Relaxed structures: CdZn2Se3

In CdZn2Se3, one Zn atom in 8 (site 1 of 2) was replaced by Al, Cu or Ga. All runs used one cell of 24 atoms, in which the atoms and the lattice relaxed.

Al substituting for Zn (site 1 of 2) in CdZn2Se3 (P3m1), 1 in 8, relaxed in r2SCAN (VASP):
{"group": "P3m1", "cell": {"a": 8.277, "c": 10.202}, "sites": [["Al", "1a", 0, 0, 0.0063], ["Cd", "1c", "2/3", "1/3", 0.6673], ["Cd", "3d", 0.1655, 0.3309, 0.6696], ["Se", "1a", 0, 0, 0.2448], ["Se", "1b", "1/3", "2/3", 0.5692], ["Se", "1c", "2/3", "1/3", 0.9293], ["Se", "3d", 0.0012, 0.5006, 0.2507], ["Se", "3d", 0.1643, 0.3286, 0.934], ["Se", "3d", 0.3324, 0.1662, 0.5633], ["Zn", "1b", "1/3", "2/3", 0.328], ["Zn", "3d", 0.3377, 0.1688, 0.3233], ["Zn", "3d", 0.5035, 0.0069, 0.0107]]}

Al substituting for Zn (site 1 of 2) in CdZn2Se3 (P3m1), 1 in 8, relaxed in PBEsol (VASP):
{"group": "P3m1", "cell": {"a": 8.237, "c": 10.119}, "sites": [["Al", "1a", 0, 0, 0.0057], ["Cd", "1c", "2/3", "1/3", 0.6677], ["Cd", "3d", 0.1654, 0.3309, 0.669], ["Se", "1a", 0, 0, 0.247], ["Se", "1b", "1/3", "2/3", 0.5699], ["Se", "1c", "2/3", "1/3", 0.9294], ["Se", "3d", 0.0014, 0.5007, 0.2513], ["Se", "3d", 0.1656, 0.3311, 0.9331], ["Se", "3d", 0.3329, 0.1664, 0.5642], ["Zn", "1b", "1/3", "2/3", 0.3277], ["Zn", "3d", 0.3379, 0.169, 0.3229], ["Zn", "3d", 0.503, 0.0061, 0.0103]]}

Cu substituting for Zn (site 1 of 2) in CdZn2Se3 (P3m1), 1 in 8, spin-polarized, relaxed in r2SCAN (VASP):
{"group": "P3m1", "cell": {"a": 8.19, "c": 10.122}, "sites": [["Cd", "1c", "2/3", "1/3", 0.6706], ["Cd", "3d", 0.1664, 0.3329, 0.6754], ["Cu", "1a", 0, 0, 0.0055], ["Se", "1a", 0, 0, 0.2439], ["Se", "1b", "1/3", "2/3", 0.5669], ["Se", "1c", "2/3", "1/3", 0.9315], ["Se", "3d", 0.0002, 0.5001, 0.2492], ["Se", "3d", 0.1644, 0.3289, 0.9347], ["Se", "3d", 0.3315, 0.1658, 0.5643], ["Zn", "1b", "1/3", "2/3", 0.3257], ["Zn", "3d", 0.0029, 0.5014, 0.0064], ["Zn", "3d", 0.3307, 0.1654, 0.322]]}

Cu substituting for Zn (site 1 of 2) in CdZn2Se3 (P3m1), 1 in 8, spin-polarized, relaxed in PBEsol (VASP):
{"group": "P3m1", "cell": {"a": 8.142, "c": 10.043}, "sites": [["Cd", "1c", "2/3", "1/3", 0.6706], ["Cd", "3d", 0.1668, 0.3336, 0.6757], ["Cu", "1a", 0, 0, 0.0054], ["Se", "1a", 0, 0, 0.2437], ["Se", "1b", "1/3", "2/3", 0.5669], ["Se", "1c", "2/3", "1/3", 0.9313], ["Se", "3d", 0.1634, 0.3269, 0.9351], ["Se", "3d", 0.3312, 0.1656, 0.5655], ["Se", "3d", 0.5001, 0.0002, 0.2491], ["Zn", "1b", "1/3", "2/3", 0.3242], ["Zn", "3d", 0.0035, 0.5017, 0.0047], ["Zn", "3d", 0.3302, 0.1651, 0.3225]]}

Ga substituting for Zn (site 1 of 2) in CdZn2Se3 (P3m1), 1 in 8, relaxed in r2SCAN (VASP):
{"group": "P3m1", "cell": {"a": 8.28, "c": 10.187}, "sites": [["Cd", "1c", "2/3", "1/3", 0.6717], ["Cd", "3d", 0.1678, 0.3355, 0.6687], ["Ga", "1a", 0, 0, 0.0051], ["Se", "1a", 0, 0, 0.2538], ["Se", "1b", "1/3", "2/3", 0.5621], ["Se", "1c", "2/3", "1/3", 0.9325], ["Se", "3d", 0.1707, 0.3414, 0.9305], ["Se", "3d", 0.3335, 0.1667, 0.5667], ["Se", "3d", 0.5002, 0.0004, 0.2499], ["Zn", "1b", "1/3", "2/3", 0.3219], ["Zn", "3d", 0.3359, 0.1679, 0.3262], ["Zn", "3d", 0.5009, 0.0018, 0.0089]]}

Ga substituting for Zn (site 1 of 2) in CdZn2Se3 (P3m1), 1 in 8, relaxed in PBEsol (VASP):
{"group": "P3m1", "cell": {"a": 8.232, "c": 10.123}, "sites": [["Cd", "1c", "2/3", "1/3", 0.6716], ["Cd", "3d", 0.1675, 0.3349, 0.6687], ["Ga", "1a", 0, 0, 0.0044], ["Se", "1a", 0, 0, 0.2538], ["Se", "1b", "1/3", "2/3", 0.5635], ["Se", "1c", "2/3", "1/3", 0.9321], ["Se", "3d", 0.1706, 0.3412, 0.9302], ["Se", "3d", 0.3335, 0.1667, 0.5669], ["Se", "3d", 0.5, 0.0001, 0.2502], ["Zn", "1b", "1/3", "2/3", 0.3232], ["Zn", "3d", 0.3363, 0.1682, 0.3257], ["Zn", "3d", 0.5012, 0.0024, 0.0088]]}
